Relaxed structures: Mo4S6SeTe

Shear strain was applied to Mo4S6SeTe between [010] and [001]. The strain is the decrease of the right angle between them, in hundredths of a radian. Indices refer to the conventional cell of the ordered crystal (Pm). Only the atoms relaxed in the strained cells.

Mo4S6SeTe (Pm), +0.75% shear strain between [010] and [001], relaxed in PBE+D3(BJ) (VASP):
12
Lattice="0 -0.0015 5.5422 3.2046 0.012 0 0.0465 12.4072 -0.0004" pbc="T T T"
Mo 1.611 3.277 0.94
S 1.645 7.693 0.921
S 1.635 10.792 0.93
Se 0.014 1.547 1.848
S 3.208 4.825 1.842
Mo 0.038 9.234 1.845
Mo 3.212 3.293 3.679
S 0.043 7.688 3.696
S 3.238 10.793 3.688
Te 1.616 1.327 4.618
S 1.605 4.793 4.624
Mo 1.641 9.245 4.619

Mo4S6SeTe (Pm), +1.5% shear strain between [010] and [001], relaxed in PBE+D3(BJ) (VASP):
12
Lattice="0 -0.0015 5.5422 3.2046 0.0241 0 0.093 12.4072 -0.0004" pbc="T T T"
Mo 1.62 3.283 0.942
S 1.687 7.699 0.919
S 1.666 10.798 0.928
S 3.212 4.837 1.844
Mo 0.074 9.234 1.843
Se 0.029 1.547 1.85
Mo 3.221 3.305 3.681
S 0.086 7.688 3.694
S 3.271 10.805 3.686
Te 1.631 1.333 4.62
S 1.609 4.798 4.626
Mo 1.678 9.251 4.617

Mo4S6SeTe (Pm), +2.25% shear strain between [010] and [001], relaxed in PBE+D3(BJ) (VASP):
12
Lattice="0 -0.0015 5.5422 3.2046 0.0361 0 0.1394 12.4072 -0.0004" pbc="T T T"
Mo 1.627 3.289 0.947
S 1.731 7.706 0.913
S 1.7 10.805 0.923
S 3.214 4.848 1.849
Mo 0.114 9.235 1.838
Se 0.042 1.547 1.856
Mo 3.228 3.316 3.687
S 0.131 7.689 3.688
S 3.306 10.817 3.681
Te 1.644 1.338 4.626
S 1.61 4.804 4.632
Mo 1.718 9.258 4.611
